Relaxed structures: ZnO

Biaxial strain was applied to ZnO in the (0001) plane. Positive strain is tensile. The atoms and the rest of the lattice relaxed, so that the only stress is the imposed one.

ZnO (P63mc), -0.5% biaxial strain in the (0001) plane, relaxed in PBEsol (Quantum ESPRESSO):
{"group": "P6_3mc", "cell": {"a": 3.215, "c": 5.243}, "sites": [["O", "2b", "1/3", "2/3", 0.3783], ["Zn", "2b", "1/3", "2/3", 0.002]]}

ZnO (P63mc), +0.5% biaxial strain in the (0001) plane, relaxed in PBEsol (Quantum ESPRESSO):
{"group": "P6_3mc", "cell": {"a": 3.248, "c": 5.189}, "sites": [["O", "2b", "1/3", "2/3", 0.381], ["Zn", "2b", "1/3", "2/3", 0.9993]]}

ZnO (P63mc), +1% biaxial strain in the (0001) plane, other dimensions held, relaxed in PBEsol (Quantum ESPRESSO):
{"group": "P6_3mc", "cell": {"a": 3.264, "c": 5.216}, "sites": [["O", "2b", "1/3", "2/3", 0.3809], ["Zn", "2b", "1/3", "2/3", 0.9994]]}
